Relaxed structures: BaSrTa2O6

One point defect at a time was put into BaSrTa2O6: O vacancy (site 2 of 3); O vacancy (site 3 of 3); Ta vacancy. The perfect cell has 30 atoms. Its lattice was held, and the atoms relaxed.

BaSrTa2O6 (P4/mmm), relaxed in r2SCAN:
{"group": "P4/mmm", "cell": {"a": 4.062, "c": 8.12}, "sites": [["Ba", "1d", 0.5, 0.5, 0.5], ["O", "1a", 0, 0, 0], ["O", "1b", 0, 0, 0.5], ["O", "4i", 0, 0.5, 0.243], ["Sr", "1c", 0.5, 0.5, 0], ["Ta", "2g", 0, 0, 0.2468]]}

BaSrTa2O6 (P4/mmm), relaxed in PBEsol:
{"group": "P4/mmm", "cell": {"a": 4.044, "c": 8.084}, "sites": [["Ba", "1d", 0.5, 0.5, 0.5], ["O", "1a", 0, 0, 0], ["O", "1b", 0, 0, 0.5], ["O", "4i", 0, 0.5, 0.2437], ["Sr", "1c", 0.5, 0.5, 0], ["Ta", "2g", 0, 0, 0.2473]]}

A neutral O vacancy (site 2 of 3) in BaSrTa2O6 (P4/mmm), 30-atom cell, relaxed in r2SCAN:
29
Lattice="-4.062 -4.062 0 0 0 -8.1201 8.1239 -4.062 0" pbc="T T T"
O 2.026 -4.097 -6.158
O 6.098 -4.026 -6.158
O 4.079 -6.091 -6.143
Ta -4.05 -4.052 -6.116
O -2.031 -4.062 -6.129
Ta -0.012 -4.072 -6.116
Ta 4.062 -4.062 -6.119
O 0 -2.031 -6.145
O 4.044 -2.033 -6.143
O 4.062 -4.062 -4.052
Ba 2.031 -6.093 -4.016
Ba 6.11 -6.055 -4.038
O -4.017 -4.055 -4.05
O -0.045 -4.069 -4.05
Ba 2.014 -2.069 -4.038
O 4.089 -6.08 -1.971
Ta -3.95 -4.067 -2.002
Ta -0.112 -4.057 -2.002
O 2.014 -4.099 -1.958
Ta 4.062 -4.062 -2.001
O 6.11 -4.025 -1.958
O 0 -2.031 -1.97
O 4.035 -2.044 -1.971
Sr 2.031 -6.093 -0.075
Sr 6.111 -6.047 -0.032
O -3.992 -4.063 -0.007
O -0.07 -4.061 -0.007
O 4.062 -4.062 -0.004
Sr 2.013 -2.077 -0.032

A neutral O vacancy (site 2 of 3) in BaSrTa2O6 (P4/mmm), 30-atom cell, relaxed in PBEsol:
29
Lattice="-4.0442 -4.0442 0 0 0 -8.0841 8.0883 -4.0442 0" pbc="T T T"
O 4.063 -6.064 -6.111
Ta -0.008 -4.051 -6.084
O 2.02 -4.081 -6.124
Ta -4.036 -4.037 -6.084
O -2.022 -4.044 -6.103
Ta 4.044 -4.044 -6.088
O 6.069 -4.007 -6.124
O 0 -2.022 -6.111
O 4.025 -2.024 -6.111
Ba 2.022 -6.066 -4.007
Ba 6.081 -6.038 -4.025
O -4.008 -4.039 -4.033
O -0.036 -4.049 -4.033
O 4.044 -4.044 -4.037
Ba 2.008 -2.05 -4.025
O 4.083 -6.062 -1.968
O 2.002 -4.086 -1.959
Ta -3.967 -4.044 -1.997
Ta -0.077 -4.045 -1.997
Ta 4.044 -4.044 -1.998
O 6.086 -4.002 -1.959
O 0 -2.022 -1.968
O 4.006 -2.027 -1.968
Sr 2.022 -6.066 -0.059
Sr 6.08 -6.039 -0.026
O -3.99 -4.045 -0.006
O -0.055 -4.043 -0.006
O 4.044 -4.044 -0.003
Sr 2.008 -2.05 -0.026

A neutral O vacancy (site 3 of 3) in BaSrTa2O6 (P4/mmm), 30-atom cell, relaxed in r2SCAN:
{"group": "Cmmm", "cell": {"a": 5.744, "b": 17.233, "c": 8.12}, "sites": [["Ba", "2c", 0, 0.5, 0.5], ["Ba", "4j", 0, 0.1667, 0.5], ["O", "2a", 0, 0, 0], ["O", "4i", 0, 0.3345, 0], ["O", "4j", 0, 0.3327, 0.5], ["O", "8m", 0.25, 0.25, 0.2411], ["O", "16r", 0.2498, 0.4165, 0.2441], ["Sr", "2b", 0, 0.5, 0], ["Sr", "4i", 0, 0.1654, 0], ["Ta", "4k", 0, 0, 0.248], ["Ta", "8n", 0, 0.3335, 0.2457]]}

A neutral O vacancy (site 3 of 3) in BaSrTa2O6 (P4/mmm), 30-atom cell, relaxed in PBEsol:
{"group": "Cmmm", "cell": {"a": 5.719, "b": 17.158, "c": 8.084}, "sites": [["Ba", "2c", 0, 0.5, 0.5], ["Ba", "4j", 0, 0.1669, 0.5], ["O", "2a", 0, 0, 0], ["O", "4i", 0, 0.3351, 0], ["O", "4j", 0, 0.3325, 0.5], ["O", "8m", 0.25, 0.25, 0.2413], ["O", "16r", 0.2499, 0.0834, 0.2456], ["Sr", "2b", 0, 0.5, 0], ["Sr", "4i", 0, 0.1654, 0], ["Ta", "4k", 0, 0, 0.2487], ["Ta", "8n", 0, 0.3336, 0.2462]]}

A neutral Ta vacancy in BaSrTa2O6 (P4/mmm), 30-atom cell, relaxed in r2SCAN:
29
Lattice="-4.062 -4.062 0 0 0 -8.1201 8.1239 -4.062 0" pbc="T T T"
O 0.121 -4.204 -8.074
O 3.917 -3.938 -8.074
O 4.205 -7.978 -8.028
O 6.052 -4.079 -6.214
Ta 8.078 -4.105 -6.168
O -0.02 -2.068 -6.214
O 4.01 -6.041 -6.149
O -1.982 -4.11 -6.149
Ta 0.011 -4.113 -6.11
Ta 4.007 -4.047 -6.11
O 0.015 -6.097 -6.004
O 2.023 -4.043 -6.004
O 4.111 -8.072 -4.261
O 4.094 -4.066 -4.061
O -0.008 -4.027 -4.061
Ba 2.178 -6.245 -3.947
Ba 6.051 -6.131 -3.885
Ba 1.875 -1.88 -3.947
O 0.06 -6.088 -2.04
Ta 0.006 -4.058 -1.994
Ta 4.062 -4.053 -1.994
O 2.033 -3.999 -2.04
O 3.984 -5.926 -1.933
O -1.868 -4.137 -1.933
O 5.93 -4.075 -1.871
O -0.016 -2.19 -1.871
Sr 5.995 -6.188 -0.253
Sr 2.239 -6.325 -0.18
Sr 1.795 -1.82 -0.18

A neutral Ta vacancy in BaSrTa2O6 (P4/mmm), 30-atom cell, relaxed in PBEsol:
29
Lattice="-4.0442 -4.0442 0 0 0 -8.0841 8.0883 -4.0442 0" pbc="T T T"
O 4.205 -7.924 -7.999
O 0.123 -4.195 -8.042
O 3.89 -3.917 -8.042
O 6.027 -4.061 -6.191
O -0.021 -2.058 -6.191
O 3.989 -6.02 -6.114
O -1.979 -4.096 -6.114
Ta 0.009 -4.096 -6.076
Ta 8.043 -4.086 -6.135
Ta 3.989 -4.031 -6.076
O 0.015 -6.072 -5.958
O 2.012 -4.025 -5.958
O 4.1 -8.029 -4.227
O 4.093 -4.059 -4.041
O -0.018 -3.992 -4.041
Ba 2.172 -6.221 -3.928
Ba 6.016 -6.113 -3.864
Ba 1.864 -1.869 -3.928
O 0.072 -6.06 -2.054
O 2.025 -3.969 -2.054
Ta 0.005 -4.038 -1.985
Ta 4.046 -4.036 -1.985
O 3.962 -5.917 -1.933
O -1.876 -4.123 -1.933
O 5.921 -4.067 -1.855
O -0.027 -2.164 -1.855
Sr 5.965 -6.164 -0.264
Sr 2.246 -6.316 -0.188
Sr 1.769 -1.795 -0.188
